Relaxed structures: CSi3

One point defect at a time was put into CSi3: Si vacancy (next to 1 C); C vacancy. The perfect cell has 32 atoms. Its lattice was held, and the atoms relaxed.

A neutral Si vacancy (next to 1 C) in CSi3 (Fmm2), 32-atom cell, relaxed in PBE (GPAW) (doubtful: the result may have an error that comes from the set-up or the analysis):
31
Lattice="0 0 -8.3179 0 8.8917 0 6.7996 -4.4458 4.159" pbc="T T T"
Si 1.724 4.388 -6.564
C 1.737 0.059 -5.595
C 0.028 4.419 -5.609
C 3.447 4.394 -5.562
Si 0.145 5.933 -4.403
Si 1.946 7.431 -4.362
Si 6.358 -2.957 -4.294
Si 5.1 1.295 -4.265
Si 0 3.029 -4.278
Si 3.841 5.934 -4.294
Si 1.706 1.444 -4.245
Si 3.451 2.995 -4.212
Si 5.1 -0.297 -2.454
Si 6.777 -4.398 -2.394
Si 1.676 -0.057 -2.405
Si 3.422 4.494 -2.394
C 3.372 -0.027 -1.45
C 5.1 4.425 -1.389
C 1.663 4.505 -1.436
Si 3.255 1.487 -0.244
Si 5.1 2.922 -0.171
Si 1.454 2.985 -0.203
Si 5.1 -3.02 -0.117
Si 3.4 -1.417 -0.119
Si 1.694 5.89 -0.086
Si 3.413 0.11 1.698
Si 6.787 0.11 1.698
Si 5.1 4.342 1.727
C 5.1 0.341 2.482
C 6.752 4.394 2.756
Si 6.748 2.995 4.106

A neutral C vacancy in CSi3 (Fmm2), 32-atom cell, relaxed in PBE (GPAW):
31
Lattice="0 0 -8.3179 0 8.8917 0 6.7996 -4.4458 4.159" pbc="T T T"
Si 0.161 0.136 -6.561
Si 1.691 4.49 -6.554
C 3.381 4.524 -5.573
C 1.771 0.059 -5.542
Si 5.087 -1.383 -4.273
Si 1.519 1.542 -4.273
Si 5.087 1.579 -4.28
Si 3.297 3.079 -4.263
Si 3.366 5.997 -4.307
Si 1.659 7.497 -4.277
Si 0.077 5.833 -4.24
Si 1.683 0.044 -2.395
Si 5.087 0.109 -2.431
Si 3.213 4.581 -2.402
C 3.407 0.018 -1.431
C 6.766 0.018 -1.431
C 1.603 4.505 -1.383
Si 5.087 4.785 -0.915
Si 3.805 -1.462 -0.174
Si 6.369 -1.462 -0.174
Si 3.296 1.387 -0.081
Si 0.008 1.551 -0.148
Si 1.715 3.051 -0.118
Si 1.855 5.988 -0.114
Si 0.077 7.524 -0.104
Si 5.087 2.705 0.186
Si 5.087 4.45 1.724
Si 3.43 -0.01 1.788
Si 6.743 -0.01 1.788
C 6.793 -4.367 2.745
C 5.087 0.099 2.773
